Relaxed structures from a DFT study of interstitial K in MoO3 (Pnma)

They can include metastable forms and reference structures, such as a clean host or a free molecule. Learned potentials proposed many of the starting structures, and made any amorphous part.

A periodic cell (1 K, 32 Mo and 96 O atoms, net moment 1 μB), relaxed in HSE06:
129
Lattice="0 7.3568 -7.8071 0 -7.3568 -7.8071 -13.7642 0 0" pbc="T T T"
Mo -5.595 0.913 -14.049
O -6.13 -0.922 -13.777
O -3.973 0.846 -13.791
O -1.094 -0.997 -13.669
O -7.883 0.919 -13.693
O -10.054 -0.932 -13.547
O -12.349 0.877 -13.517
Mo -8.416 -0.924 -13.377
Mo -1.32 -0.918 -11.963
O -5.948 -2.713 -11.928
O -2.956 2.759 -11.937
O -2.965 -0.884 -11.836
O -5.806 0.91 -11.838
Mo -1.317 2.759 -11.763
O -8.218 -0.924 -11.669
O -0.77 0.859 -11.656
O -8.196 2.759 -11.654
O -10.643 -2.807 -11.56
O -0.798 -2.796 -11.643
O -12.754 -0.948 -11.647
O -12.677 2.759 -11.565
O -10.596 0.896 -11.523
Mo -12.279 -2.758 -11.321
Mo -12.24 0.912 -11.335
Mo -5.769 -2.668 -10.231
O -4.131 -2.439 -10.092
Mo -5.582 0.939 -10.135
Mo -5.58 4.579 -10.135
O -3.945 0.884 -9.961
O -3.943 4.633 -9.962
O -6.061 -4.598 -9.94
O -1.178 2.759 -9.854
O -7.915 -2.749 -9.778
O -1.123 -1.023 -9.778
O -6.227 -0.874 -9.821
O -7.946 0.938 -9.791
O -6.081 2.759 -9.821
O -7.945 4.58 -9.791
O -10.06 -4.598 -9.605
O -12.436 -2.77 -9.61
O -10.094 -0.914 -9.65
O -12.455 0.885 -9.633
O -10.097 2.759 -9.62
O -12.455 4.633 -9.633
Mo -8.423 -4.598 -9.472
Mo -8.457 -0.883 -9.469
Mo -8.46 2.759 -9.468
O -1.173 -4.597 -9.393
K -3.612 -4.596 -9.237
Mo -1.297 -0.935 -8.058
Mo -1.297 6.453 -8.058
O -5.726 -6.386 -7.965
O -5.728 -2.81 -7.965
O -5.77 0.922 -7.971
Mo -1.406 2.759 -8.022
O -5.768 4.595 -7.972
O -2.942 -1.002 -7.877
O -3.047 2.759 -7.926
O -2.941 6.521 -7.878
O -8.163 -4.598 -7.776
O -8.236 -0.91 -7.768
O -0.818 0.884 -7.848
O -12.843 2.759 -7.785
O -8.211 2.759 -7.765
O -0.818 4.634 -7.849
O -8.235 6.428 -7.769
O -10.543 -6.47 -7.664
O -12.642 -4.597 -7.669
Mo -1.07 -4.598 -7.652
O -10.543 -2.724 -7.663
O -12.709 -0.897 -7.741
O -12.709 6.416 -7.74
O -0.654 -6.494 -7.619
O -0.654 -2.702 -7.618
O -10.642 0.978 -7.631
O -10.642 4.54 -7.631
Mo -12.181 -6.477 -7.417
Mo -12.181 -2.718 -7.417
Mo -12.285 0.944 -7.441
Mo -12.285 4.574 -7.441
O -2.668 -4.598 -7.161
Mo -5.599 0.92 -6.257
Mo -5.6 4.598 -6.258
Mo -5.596 -2.752 -6.242
O -3.973 -2.686 -5.985
O -6.13 -0.917 -5.968
O -3.97 0.918 -6.007
O -3.97 4.601 -6.006
O -6.082 -4.598 -5.908
O -7.883 -2.758 -5.886
O -1.094 -0.842 -5.861
O -7.915 0.923 -5.909
O -6.101 2.759 -5.939
O -1.201 2.76 -5.917
O -7.915 4.595 -5.91
O -10.02 -4.597 -5.745
O -12.349 -2.715 -5.71
O -10.053 -0.906 -5.74
O -12.497 0.969 -5.734
O -10.06 2.758 -5.731
O -12.497 4.548 -5.734
Mo -8.384 -4.598 -5.556
O -0.71 -4.598 -5.646
Mo -8.415 -0.914 -5.57
Mo -8.425 2.759 -5.575
Mo -1.321 -0.921 -4.155
Mo -1.273 2.759 -4.2
O -5.948 0.873 -4.121
O -5.806 -2.75 -4.031
O -2.966 -0.954 -4.029
O -8.218 -0.915 -3.862
O -8.212 2.759 -3.861
O -2.913 2.758 -3.896
O -0.77 -2.698 -3.848
O -12.755 -0.89 -3.84
O -10.643 0.968 -3.753
O -0.798 0.957 -3.836
O -12.854 2.759 -3.804
O -10.597 -2.735 -3.716
Mo -12.24 -2.751 -3.528
Mo -12.28 0.919 -3.513
Mo -5.768 0.829 -2.424
O -4.129 0.603 -2.285
O -6.225 -0.965 -2.014
O -1.122 -0.816 -1.971
O -7.914 0.91 -1.972
O -10.094 -0.925 -1.843
O -12.436 0.931 -1.802
Mo -8.457 -0.956 -1.662

A periodic cell (1 K, 32 Mo and 96 O atoms, charge -1), relaxed in HSE06:
129
Lattice="0 7.3568 -7.8071 0 -7.3568 -7.8071 -13.7642 0 0" pbc="T T T"
Mo -5.655 0.879 -13.885
O -6.193 -0.963 -13.752
O -3.999 0.885 -13.835
O -1.103 -0.914 -13.697
O -7.961 0.905 -13.658
O -10.073 -0.964 -13.575
O -12.359 0.902 -13.549
Mo -8.427 -0.943 -13.372
O -2.855 2.757 -12.128
Mo -1.32 -0.915 -11.983
Mo -1.214 2.758 -11.962
O -5.82 -2.764 -11.875
O -2.956 -0.894 -11.81
O -5.793 0.913 -11.835
O -0.843 -2.771 -11.663
O -12.769 -0.942 -11.682
O -8.255 -0.944 -11.667
O -8.211 2.76 -11.665
O -10.643 -2.786 -11.58
O -0.76 0.894 -11.635
O -12.664 2.757 -11.565
O -10.59 0.868 -11.536
Mo -12.273 -2.768 -11.356
Mo -12.224 0.899 -11.339
Mo -5.718 -2.7 -10.129
Mo -5.55 0.944 -10.039
O -3.9 0.951 -9.96
Mo -5.548 4.578 -10.039
O -3.897 4.568 -9.958
O -6.211 -4.592 -9.89
O -4.063 -2.728 -9.911
O -6.191 -0.895 -9.908
O -6.128 2.761 -9.887
O -7.935 -2.744 -9.776
O -1.091 -0.942 -9.788
O -7.941 0.929 -9.787
O -1.182 2.758 -9.8
O -7.94 4.592 -9.788
O -10.058 -4.595 -9.665
O -1.331 -4.602 -9.695
O -10.063 2.759 -9.661
O -12.437 -2.75 -9.64
O -10.075 -0.91 -9.638
O -12.447 0.873 -9.634
O -12.444 4.639 -9.633
Mo -8.413 -4.597 -9.465
Mo -8.428 -0.89 -9.464
Mo -8.416 2.761 -9.479
K -4.345 -4.581 -8.198
Mo -1.294 -0.927 -8.078
Mo -1.369 2.757 -8.083
Mo -1.284 6.441 -8.08
Mo -0.969 -4.604 -8.013
O -5.738 0.908 -7.964
O -5.741 4.611 -7.969
O -5.889 -6.503 -7.876
O -5.897 -2.68 -7.868
O -2.928 -1.021 -7.916
O -3.002 2.76 -7.896
O -2.916 6.548 -7.916
O -0.595 -6.48 -7.783
O -12.659 -4.601 -7.772
O -8.231 -4.595 -7.762
O -0.626 -2.73 -7.774
O -8.227 -0.896 -7.763
O -0.842 0.917 -7.784
O -12.825 2.755 -7.815
O -8.217 2.76 -7.775
O -0.838 4.597 -7.783
O -8.226 6.418 -7.766
O -10.529 -6.467 -7.678
O -10.536 -2.725 -7.675
O -12.711 -0.889 -7.741
O -12.695 6.397 -7.739
O -10.616 0.99 -7.635
O -10.61 4.517 -7.634
Mo -12.251 0.951 -7.454
Mo -12.245 4.558 -7.453
Mo -12.16 -6.5 -7.446
Mo -12.167 -2.703 -7.447
O -2.4 -4.655 -7.2
Mo -5.571 0.927 -6.185
Mo -5.573 4.595 -6.191
Mo -5.653 -2.713 -6.078
O -6.161 -4.595 -5.977
O -3.994 -2.74 -6.039
O -3.927 0.89 -6.016
O -6.119 2.761 -6.01
O -3.929 4.633 -6.023
O -6.188 -0.873 -5.935
O -1.109 -0.927 -5.889
O -7.928 0.938 -5.892
O -1.158 2.757 -5.892
O -7.93 4.583 -5.894
O -7.96 -2.74 -5.848
O -10.072 -0.874 -5.765
O -10.057 -4.596 -5.738
O -0.595 -4.595 -5.739
O -12.366 -2.744 -5.743
O -12.494 0.974 -5.75
O -10.061 2.757 -5.735
O -12.489 4.537 -5.748
Mo -8.409 -4.596 -5.56
Mo -8.425 -0.893 -5.563
Mo -8.415 2.76 -5.57
Mo -1.322 -0.925 -4.175
Mo -1.37 2.758 -4.184
O -5.818 0.932 -4.059
O -5.788 -2.75 -4.028
O -2.957 -0.947 -3.999
O -3.008 2.761 -4.015
O -12.769 -0.9 -3.875
O -8.253 -0.891 -3.858
O -0.844 0.929 -3.854
O -8.217 2.761 -3.865
O -0.761 -2.734 -3.827
O -10.641 0.946 -3.779
O -12.841 2.757 -3.811
O -10.591 -2.708 -3.732
Mo -12.27 0.926 -3.55
Mo -12.225 -2.739 -3.532
Mo -5.71 0.867 -2.31
O -6.184 -0.941 -2.1
O -4.055 0.903 -2.099
O -1.085 -0.904 -1.983
O -7.936 0.911 -1.968
O -10.074 -0.93 -1.832
O -12.426 0.907 -1.835
Mo -8.427 -0.945 -1.659

A periodic cell (32 Mo and 96 O atoms), relaxed in DD-RSH-CAM:
128
Lattice="0 7.3568 -7.8071 0 -7.3568 -7.8071 -13.7642 0 0" pbc="T T T"
Mo -5.496 0.92 -13.996
O -3.876 0.92 -13.795
O -6.005 -0.92 -13.683
O -1.201 -0.92 -13.735
O -12.563 0.92 -13.59
O -7.759 0.92 -13.642
O -9.889 -0.919 -13.53
Mo -8.268 -0.92 -13.329
Mo -1.386 -0.92 -12.044
Mo -1.386 2.759 -12.044
O -5.681 -2.759 -11.783
O -3.007 -0.919 -11.843
O -5.681 0.92 -11.783
O -3.007 2.759 -11.843
O -0.877 -2.759 -11.731
O -12.887 -0.92 -11.691
O -0.877 0.92 -11.731
O -12.887 2.759 -11.69
O -10.757 -2.759 -11.578
O -8.084 -0.92 -11.639
O -10.758 0.92 -11.578
O -8.083 2.759 -11.639
Mo -12.378 -2.759 -11.378
Mo -12.378 0.92 -11.377
Mo -5.496 -2.759 -10.092
Mo -5.496 0.92 -10.092
Mo -5.496 4.598 -10.092
O -3.876 -2.759 -9.892
O -3.876 0.92 -9.891
O -3.876 4.598 -9.892
O -6.005 -4.598 -9.779
O -1.202 -4.598 -9.831
O -6.005 -0.92 -9.779
O -1.201 -0.92 -9.831
O -6.005 2.759 -9.779
O -1.201 2.759 -9.831
O -12.563 -2.759 -9.687
O -7.759 -2.759 -9.739
O -12.563 0.919 -9.687
O -7.76 0.92 -9.739
O -12.563 4.598 -9.687
O -7.759 4.598 -9.739
O -9.889 -4.598 -9.626
O -9.889 -0.92 -9.626
O -9.889 2.759 -9.627
Mo -8.268 -4.598 -9.426
Mo -8.268 -0.92 -9.426
Mo -8.268 2.759 -9.426
Mo -1.386 -4.598 -8.14
Mo -1.386 -0.92 -8.14
Mo -1.386 2.759 -8.14
Mo -1.386 6.437 -8.14
O -5.681 -6.437 -7.879
O -3.007 -4.598 -7.939
O -5.681 -2.759 -7.879
O -3.007 -0.92 -7.94
O -5.681 0.919 -7.879
O -3.007 2.759 -7.94
O -5.681 4.598 -7.879
O -3.007 6.437 -7.94
O -0.877 -6.437 -7.827
O -12.887 -4.598 -7.787
O -0.877 -2.759 -7.827
O -12.887 -0.92 -7.787
O -0.877 0.92 -7.827
O -12.887 2.759 -7.787
O -0.877 4.598 -7.827
O -12.887 6.437 -7.787
O -10.758 -6.437 -7.675
O -8.084 -4.598 -7.735
O -10.758 -2.759 -7.675
O -8.083 -0.919 -7.735
O -10.758 0.92 -7.675
O -8.084 2.759 -7.735
O -10.758 4.598 -7.675
O -8.083 6.437 -7.735
Mo -12.378 -6.437 -7.474
Mo -12.378 -2.759 -7.474
Mo -12.378 0.92 -7.474
Mo -12.378 4.598 -7.474
Mo -5.496 -2.759 -6.189
Mo -5.496 0.92 -6.189
Mo -5.496 4.598 -6.189
O -3.876 -2.759 -5.988
O -3.876 0.92 -5.988
O -3.876 4.598 -5.988
O -6.005 -4.598 -5.876
O -1.201 -4.598 -5.927
O -6.005 -0.92 -5.875
O -1.201 -0.92 -5.928
O -6.005 2.759 -5.876
O -1.201 2.759 -5.927
O -12.563 -2.759 -5.783
O -7.76 -2.759 -5.835
O -12.563 0.92 -5.783
O -7.759 0.92 -5.835
O -12.563 4.598 -5.783
O -7.76 4.598 -5.835
O -9.889 -4.598 -5.723
O -9.889 -0.92 -5.723
O -9.889 2.759 -5.723
Mo -8.268 -4.598 -5.522
Mo -8.268 -0.92 -5.522
Mo -8.268 2.759 -5.522
Mo -1.386 -0.92 -4.237
Mo -1.386 2.759 -4.237
O -5.681 -2.759 -3.976
O -3.007 -0.919 -4.036
O -5.681 0.92 -3.976
O -3.007 2.759 -4.036
O -0.877 -2.759 -3.924
O -12.887 -0.92 -3.883
O -0.877 0.92 -3.924
O -12.887 2.759 -3.883
O -10.758 -2.759 -3.771
O -8.084 -0.92 -3.831
O -10.758 0.919 -3.771
O -8.083 2.759 -3.831
Mo -12.378 -2.759 -3.57
Mo -12.378 0.92 -3.57
Mo -5.496 0.92 -2.285
O -3.875 0.92 -2.084
O -6.005 -0.92 -1.972
O -1.201 -0.92 -2.024
O -12.563 0.919 -1.88
O -7.76 0.92 -1.932
O -9.889 -0.92 -1.819
Mo -8.268 -0.92 -1.619

A periodic cell (1 K, 32 Mo and 96 O atoms, charge +1), relaxed in DD-RSH-CAM:
129
Lattice="0 7.3568 -7.8071 0 -7.3568 -7.8071 -13.7642 0 0" pbc="T T T"
Mo -5.661 0.91 -14.083
O -6.164 -0.921 -13.809
O -4.047 0.879 -13.843
O -1.073 -0.934 -13.654
O -7.884 0.916 -13.685
O -10.019 -0.938 -13.55
O -12.36 0.891 -13.514
Mo -8.398 -0.931 -13.368
O -2.818 2.757 -12.072
O -5.957 -2.7 -11.962
Mo -1.279 -0.912 -11.964
O -5.823 0.908 -11.861
Mo -1.189 2.758 -11.923
O -2.901 -0.859 -11.795
O -8.21 -0.929 -11.679
O -8.202 2.76 -11.667
O -0.821 -2.773 -11.626
O -12.779 -0.943 -11.623
O -0.732 0.898 -11.611
O -10.693 -2.808 -11.547
O -10.627 0.882 -11.505
O -12.685 2.758 -11.521
Mo -12.306 -2.766 -11.297
Mo -12.245 0.903 -11.286
Mo -5.791 -2.682 -10.286
Mo -5.624 0.941 -10.174
Mo -5.621 4.579 -10.175
O -4.16 -2.556 -10.107
O -6.14 -4.596 -9.976
O -4.004 0.922 -9.98
O -4.001 4.593 -9.98
O -6.218 -0.886 -9.86
O -6.129 2.76 -9.861
O -7.899 -2.746 -9.783
O -7.921 0.936 -9.788
O -1.16 2.757 -9.775
O -7.918 4.585 -9.789
O -1.076 -0.947 -9.745
O -10.017 -4.6 -9.618
O -12.448 -2.758 -9.601
O -10.048 -0.912 -9.645
O -12.442 0.879 -9.599
O -10.044 2.761 -9.622
O -12.443 4.636 -9.599
Mo -8.396 -4.598 -9.464
O -1.345 -4.599 -9.536
Mo -8.427 -0.884 -9.459
Mo -8.422 2.76 -9.459
K -3.909 -4.586 -8.832
Mo -1.256 -0.926 -8.055
Mo -1.336 2.757 -8.077
Mo -1.257 6.439 -8.055
O -5.789 -6.379 -7.979
O -5.792 -2.813 -7.98
O -5.784 0.927 -7.994
O -5.783 4.592 -7.994
Mo -0.99 -4.602 -7.869
O -2.876 -1.035 -7.874
O -2.957 2.757 -7.889
O -2.876 6.546 -7.872
O -8.165 -4.597 -7.785
O -8.224 -0.911 -7.777
O -0.821 0.923 -7.763
O -12.845 2.757 -7.755
O -8.197 2.76 -7.774
O -0.82 4.591 -7.763
O -8.221 6.43 -7.777
O -10.581 -6.481 -7.653
O -0.616 -6.478 -7.71
O -12.686 -4.6 -7.697
O -10.583 -2.718 -7.653
O -0.618 -2.722 -7.71
O -12.734 -0.884 -7.698
O -12.733 6.397 -7.698
O -10.661 0.98 -7.595
O -10.661 4.535 -7.595
Mo -12.195 -6.498 -7.394
Mo -12.197 -2.702 -7.394
Mo -12.28 0.95 -7.398
Mo -12.28 4.564 -7.398
O -2.462 -4.606 -7.125
Mo -5.662 -2.749 -6.277
Mo -5.636 0.923 -6.299
Mo -5.636 4.596 -6.299
O -4.047 -2.723 -6.04
O -6.162 -0.917 -6.002
O -4.025 0.897 -6.035
O -6.12 2.759 -5.967
O -4.026 4.622 -6.033
O -6.135 -4.597 -5.94
O -7.883 -2.755 -5.878
O -7.902 0.925 -5.91
O -7.903 4.593 -5.911
O -9.997 -4.598 -5.751
O -1.076 -0.908 -5.846
O -1.193 2.757 -5.849
O -0.597 -4.598 -5.697
O -12.36 -2.733 -5.707
O -10.018 -0.902 -5.74
O -12.5 0.974 -5.711
O -10.023 2.758 -5.736
O -12.5 4.54 -5.711
Mo -8.397 -0.908 -5.56
Mo -8.404 2.759 -5.569
Mo -8.378 -4.598 -5.548
Mo -1.281 -0.928 -4.156
O -5.95 0.862 -4.152
Mo -1.318 2.758 -4.162
O -5.82 -2.745 -4.053
O -2.902 -0.979 -3.987
O -8.207 -0.909 -3.871
O -8.209 2.759 -3.876
O -2.938 2.76 -3.888
O -0.734 -2.738 -3.803
O -12.781 -0.898 -3.816
O -0.822 0.932 -3.818
O -12.886 2.757 -3.757
O -10.628 -2.721 -3.697
O -10.694 0.967 -3.74
Mo -12.246 -2.744 -3.479
Mo -12.306 0.925 -3.489
Mo -5.785 0.847 -2.475
O -4.154 0.731 -2.293
O -6.211 -0.95 -2.052
O -7.895 0.909 -1.975
O -1.077 -0.896 -1.937
O -10.045 -0.926 -1.838
O -12.448 0.916 -1.794
Mo -8.424 -0.953 -1.653

A periodic cell (1 K, 32 Mo and 96 O atoms, net moment 1 μB), relaxed in DD-RSH-CAM:
129
Lattice="0 7.3568 -7.8071 0 -7.3568 -7.8071 -13.7642 0 0" pbc="T T T"
Mo -5.686 0.894 -13.904
O -4.052 0.915 -13.761
O -6.19 -0.942 -13.692
O -1.078 -0.923 -13.67
O -10.045 -0.953 -13.558
O -7.946 0.908 -13.63
O -12.356 0.897 -13.524
Mo -8.421 -0.94 -13.35
O -2.805 2.777 -12.091
Mo -1.279 -0.914 -11.977
O -5.876 -2.777 -11.943
Mo -1.179 2.761 -11.937
O -2.898 -0.9 -11.794
O -0.813 -2.777 -11.652
O -8.249 -0.968 -11.663
O -5.86 0.919 -11.734
O -10.685 -2.807 -11.567
O -12.777 -0.943 -11.643
O -0.734 0.894 -11.625
O -8.236 2.774 -11.644
O -10.623 0.868 -11.509
O -12.666 2.761 -11.53
Mo -12.295 -2.768 -11.318
Mo -12.24 0.901 -11.301
Mo -5.776 -2.702 -10.26
Mo -5.603 4.575 -10.155
O -4.145 -2.716 -9.993
Mo -5.539 0.943 -10.004
O -3.906 0.946 -9.967
O -3.976 4.587 -9.994
O -6.198 -4.625 -9.937
O -6.202 -0.94 -9.897
O -6.119 2.804 -9.855
O -7.898 -2.769 -9.785
O -1.067 -0.944 -9.767
O -7.963 0.93 -9.789
O -1.138 2.763 -9.788
O -7.936 4.599 -9.79
O -10.007 -4.611 -9.66
O -1.38 -4.601 -9.599
O -12.437 -2.758 -9.621
O -10.039 -0.937 -9.643
O -12.445 0.875 -9.614
O -10.058 2.767 -9.632
O -12.439 4.646 -9.614
Mo -8.413 -0.884 -9.465
Mo -8.431 2.753 -9.475
Mo -8.388 -4.598 -9.446
K -4.187 -4.64 -8.416
Mo -1.249 -0.925 -8.077
O -5.807 0.896 -8.095
Mo -1.326 2.762 -8.089
Mo -1.249 6.447 -8.073
O -5.791 4.71 -8.019
Mo -0.978 -4.596 -7.946
O -5.906 -2.837 -7.942
O -2.865 -1.043 -7.894
O -2.945 2.776 -7.908
O -2.865 6.568 -7.881
O -5.881 -6.441 -7.797
O -8.212 -4.61 -7.761
O -8.218 -0.923 -7.783
O -0.817 0.924 -7.782
O -12.826 2.76 -7.779
O -8.213 2.77 -7.793
O -0.811 4.599 -7.781
O -8.216 6.436 -7.767
O -10.579 -6.465 -7.666
O -0.595 -6.473 -7.749
O -12.685 -4.598 -7.726
O -10.579 -2.734 -7.668
O -0.6 -2.722 -7.75
O -12.724 -0.885 -7.712
O -12.724 6.404 -7.71
O -10.649 0.98 -7.618
O -10.649 4.541 -7.614
Mo -12.191 -6.493 -7.405
Mo -12.19 -2.701 -7.408
Mo -12.266 0.953 -7.421
Mo -12.267 4.567 -7.418
O -2.394 -4.607 -7.12
Mo -5.57 0.921 -6.253
Mo -5.632 4.608 -6.313
Mo -5.71 -2.741 -6.24
O -4.078 -2.767 -6.079
O -3.952 0.898 -6.097
O -6.131 2.817 -6.082
O -4.013 4.634 -6.082
O -6.195 -0.951 -6.024
O -6.195 -4.594 -5.872
O -7.937 -2.757 -5.853
O -1.075 -0.916 -5.867
O -7.884 0.931 -5.913
O -1.153 2.76 -5.885
O -7.918 4.599 -5.912
O -10.014 -0.875 -5.767
O -10.032 -4.599 -5.737
O -0.573 -4.595 -5.7
O -12.355 -2.733 -5.719
O -12.49 0.976 -5.734
O -10.005 2.751 -5.744
O -12.491 4.542 -5.732
Mo -8.39 -0.893 -5.565
Mo -8.38 2.759 -5.582
Mo -8.409 -4.599 -5.525
Mo -1.278 -0.925 -4.175
O -5.85 0.898 -4.183
Mo -1.321 2.758 -4.196
O -5.829 -2.718 -4.04
O -2.899 -0.95 -3.996
O -2.942 2.75 -3.981
O -8.217 -0.879 -3.875
O -8.18 2.75 -3.894
O -0.729 -2.728 -3.816
O -12.778 -0.896 -3.837
O -0.813 0.935 -3.847
O -10.683 0.958 -3.762
O -12.869 2.758 -3.778
O -10.621 -2.699 -3.707
Mo -12.237 -2.738 -3.495
Mo -12.294 0.928 -3.511
Mo -5.797 0.858 -2.491
O -4.178 0.828 -2.183
O -6.215 -0.922 -2.088
O -1.078 -0.893 -1.958
O -7.879 0.909 -1.97
O -10.036 -0.905 -1.833
O -12.435 0.916 -1.815
Mo -8.413 -0.955 -1.643

A periodic cell (1 K, 32 Mo and 96 O atoms, net moment 1 μB), relaxed in DD-RSH-CAM:
129
Lattice="0 7.3568 -7.8071 0 -7.3568 -7.8071 -13.7642 0 0" pbc="T T T"
Mo -5.648 0.913 -14.069
O -6.171 -0.923 -13.787
O -4.044 0.855 -13.798
O -1.06 -0.991 -13.661
O -7.888 0.918 -13.681
O -10.029 -0.934 -13.552
O -12.335 0.872 -13.51
Mo -8.411 -0.925 -13.363
Mo -1.268 -0.919 -11.974
O -5.97 -2.72 -11.931
O -2.9 2.759 -11.932
O -2.894 -0.897 -11.817
O -5.845 0.917 -11.843
Mo -1.275 2.759 -11.755
O -0.753 -2.8 -11.663
O -8.23 -0.928 -11.673
O -0.731 0.854 -11.659
O -8.209 2.759 -11.656
O -10.671 -2.811 -11.556
O -12.752 -0.949 -11.627
O -12.662 2.759 -11.561
O -10.616 0.891 -11.517
Mo -12.287 -2.755 -11.297
Mo -12.241 0.917 -11.314
Mo -5.805 -2.676 -10.252
Mo -5.64 0.939 -10.156
Mo -5.64 4.579 -10.156
O -4.184 -2.452 -10.086
O -4.023 0.883 -9.97
O -4.022 4.635 -9.97
O -6.09 -4.598 -9.94
O -1.117 2.759 -9.884
O -7.909 -2.751 -9.769
O -1.079 -1.043 -9.775
O -6.261 -0.88 -9.848
O -7.948 0.938 -9.78
O -6.131 2.759 -9.833
O -7.948 4.58 -9.78
O -10.066 -0.92 -9.651
O -10.032 -4.598 -9.607
O -12.429 -2.776 -9.604
O -12.438 0.885 -9.631
O -10.071 2.759 -9.623
O -12.438 4.633 -9.631
Mo -8.414 -4.598 -9.458
Mo -8.447 -0.882 -9.454
Mo -8.453 2.759 -9.453
O -1.161 -4.598 -9.378
K -3.604 -4.596 -9.253
Mo -1.24 -0.938 -8.075
Mo -1.24 6.456 -8.075
O -5.762 -6.391 -7.965
O -5.763 -2.805 -7.965
O -5.809 0.918 -7.978
Mo -1.361 2.759 -8.041
O -5.809 4.6 -7.979
O -2.864 -1.007 -7.871
O -0.769 0.87 -7.86
O -2.983 2.759 -7.936
O -0.769 4.648 -7.86
O -2.864 6.525 -7.871
O -8.173 -4.598 -7.78
O -8.243 -0.911 -7.771
O -12.84 2.759 -7.762
O -8.225 2.759 -7.766
O -8.243 6.429 -7.771
O -10.568 -6.471 -7.659
Mo -1.051 -4.598 -7.667
O -10.568 -2.725 -7.658
O -12.71 -0.902 -7.724
O -12.71 6.42 -7.724
O -0.622 -6.484 -7.615
O -12.649 -4.598 -7.644
O -0.622 -2.712 -7.615
O -10.672 0.978 -7.63
O -10.672 4.54 -7.63
Mo -12.186 -6.477 -7.391
Mo -12.186 -2.719 -7.391
Mo -12.296 0.943 -7.423
Mo -12.296 4.574 -7.423
O -2.632 -4.598 -7.179
Mo -5.648 -2.752 -6.262
Mo -5.656 0.921 -6.282
Mo -5.656 4.598 -6.282
O -4.044 -2.694 -5.991
O -6.171 -0.916 -5.98
O -4.046 0.921 -6.019
O -6.149 2.759 -5.961
O -4.046 4.598 -6.019
O -6.131 -4.598 -5.929
O -7.887 -2.757 -5.874
O -1.06 -0.848 -5.854
O -7.916 0.923 -5.899
O -1.167 2.759 -5.939
O -7.916 4.595 -5.899
O -9.995 -4.598 -5.75
O -12.335 -2.711 -5.703
O -10.029 -0.905 -5.745
O -12.488 0.968 -5.733
O -10.034 2.759 -5.732
O -12.488 4.55 -5.733
O -0.703 -4.598 -5.629
Mo -8.411 -0.914 -5.556
Mo -8.417 2.759 -5.56
Mo -8.379 -4.598 -5.54
Mo -1.268 -0.92 -4.167
Mo -1.213 2.759 -4.238
O -5.97 0.882 -4.124
O -5.845 -2.755 -4.036
O -2.895 -0.942 -4.01
O -0.731 -2.693 -3.851
O -8.23 -0.911 -3.865
O -0.753 0.962 -3.856
O -8.215 2.759 -3.864
O -2.826 2.759 -3.887
O -12.752 -0.89 -3.82
O -12.856 2.759 -3.787
O -10.616 -2.73 -3.709
O -10.672 0.972 -3.748
Mo -12.241 -2.756 -3.506
Mo -12.288 0.915 -3.49
Mo -5.804 0.838 -2.445
O -4.183 0.615 -2.279
O -6.26 -0.959 -2.041
O -1.079 -0.796 -1.968
O -7.909 0.912 -1.962
O -10.065 -0.919 -1.844
O -12.429 0.937 -1.797
Mo -8.447 -0.956 -1.647
